Trigonal ZrSn3Se6Te2 from first principles

ZrSn3Se6Te2 was derived from HfPt3Se6Te2 (P3m1; itself made from PtSe2 by substitution) by replacing Hf by Zr, then replacing Pt by Sn.

How was it computed?
VASP relaxed the cell in r2SCAN+rVV10, with PBE PAW potentials (Se, Zr_sv, Sn_d, Te), a 450 eV cutoff, Gaussian smearing of 0.1 eV. That geometry also served for the hybrid HSE06 (VASP). A copy was also relaxed with rev-vdW-DF2 (VASP).

Computing times, on virtual CPUs of a shared Intel Xeon server
Method | k-points | One run
r2SCAN+rVV10 (VASP) | 9×9×2 | 2.4 min on 16 CPUs
rev-vdW-DF2 (VASP) | 9×9×2 | 2.2 min on 12 CPUs
MS-PBEl (VASP) | 9×9×2 | 4.2 min on 4 CPUs
SCAN (VASP) | 9×9×2 | 37 min on 4 CPUs
HSE06 (VASP) | 8×8×2 | 29 min on 16 CPUs
One run is the wall time to compute the 12-atom cell from scratch, at fixed geometry with those k-points, plus any analysis of its bands, orbitals and charges, which differs between methods. HSE06 (VASP) takes its exact exchange from every second k-point along each axis.

HSE06 tends to make a metal's bands too wide and its moments too large, so a GGA is often nearer to measurement. The density of states is a broadened average over interpolated bands, and can be 20% or more from the value at the Fermi level itself.

Where are the atoms?
Trigonal, P3m1 (No. 156), with a = 3.880 Å, c = 25.579 Å
Se 1c (2/3, 1/3, 0.1871), 1b (1/3, 2/3, 0.0685), 1b (1/3, 2/3, 0.3069), 1c (2/3, 1/3, 0.6856), 1b (1/3, 2/3, 0.5677), 1b (1/3, 2/3, 0.8080)
Te 1c (2/3, 1/3, 0.4341), 1c (2/3, 1/3, 0.9349)
Zr 1a (0, 0, 0.2469)
Sn 1a (0, 0, 0.0073), 1a (0, 0, 0.5064), 1a (0, 0, 0.7466)

What does the calculation predict?
Property | Method and value
Formation energy (eV/atom) | r2SCAN+rVV10 gives −0.621, rev-vdW-DF2 gives −0.512
Volume per atom (Å³) | r2SCAN+rVV10 gives 27.79, rev-vdW-DF2 gives 27.51
Density of states within 0.4 eV of E_F (states/eV per atom) | r2SCAN+rVV10 gives 0.19, HSE06 gives 0.12, rev-vdW-DF2 gives 0.31

It has no band gap in r2SCAN+rVV10, and the states at the Fermi level are mainly Te p and Se p. It has none in HSE06 either.